Crystal record: Cr3GaP (P-421m)

This crystal was built from Cr3GeP (P-421m; itself made from Cr3GeN by substitution) by replacing Ge by Sn, then replacing Sn by Ga.

How was it computed?
VASP relaxed the cell in PBEsol, with PBE PAW potentials (P, Cr_pv, Ga_d), a 500 eV cutoff, Gaussian smearing of 0.1 eV. That geometry also served for r2SCAN+rVV10 (VASP). A copy was also relaxed with the machine-learned potential PET-OMat-S.

Computing times, on virtual CPUs of a shared Intel Xeon server
Method | k-points | One run
PBEsol (VASP) | 6×6×6 | 91 s on 2 CPUs
r2SCAN+rVV10 (VASP) | 6×6×6 | 4.8 min on 1 CPU
PET-OMat-S | n/a | under 1 s on 1 CPU
One run is the wall time to compute the 10-atom cell from scratch, at fixed geometry with those k-points, plus any analysis of its bands, orbitals and charges, which differs between methods.

A machine-learned potential finds that this structure, once disturbed, distorts and gains at least 128 meV per atom. The properties listed below are for a state with no moment on Cr. The formation energy's elemental references include orthorhombic P. The density of states is a broadened average over interpolated bands, and can be 20% or more from the value at the Fermi level itself.

Where are the atoms?
The crystal is tetragonal (P-421m). Its primitive cell in POSCAR format:
Cr3GaP
1.0
5.3004 0 0
0 5.3004 0
0 0 4.7232
P Cr Ga
2 6 2
Direct
0 0 0
0.5 0.5 0
0.1529 0.6529 0.8137
0.8471 0.3471 0.8137
0.5 0.5 0.5
0.3471 0.1529 0.1863
0.6529 0.8471 0.1863
0 0 0.5
0 0.5 0.3449
0.5 0 0.6551

What is known of its stability?
At 0 K, PET-OMat-S finds it unstable, with imaginary vibration at the zone centre (down to 76i cm⁻¹). In PBEsol it is unstable against its elements.

What does the calculation predict?
Property | Method and value
Formation energy (eV/atom) | PBEsol gives 0.097, PET-OMat-S gives 0.124
Volume per atom (Å³) | PBEsol gives 13.27, PET-OMat-S gives 14.18
Density of states at E_F (states/eV per atom) | PBEsol gives 0.40, r2SCAN+rVV10 gives 0.32

It has no band gap in PBEsol, and the states at the Fermi level are mainly Cr d.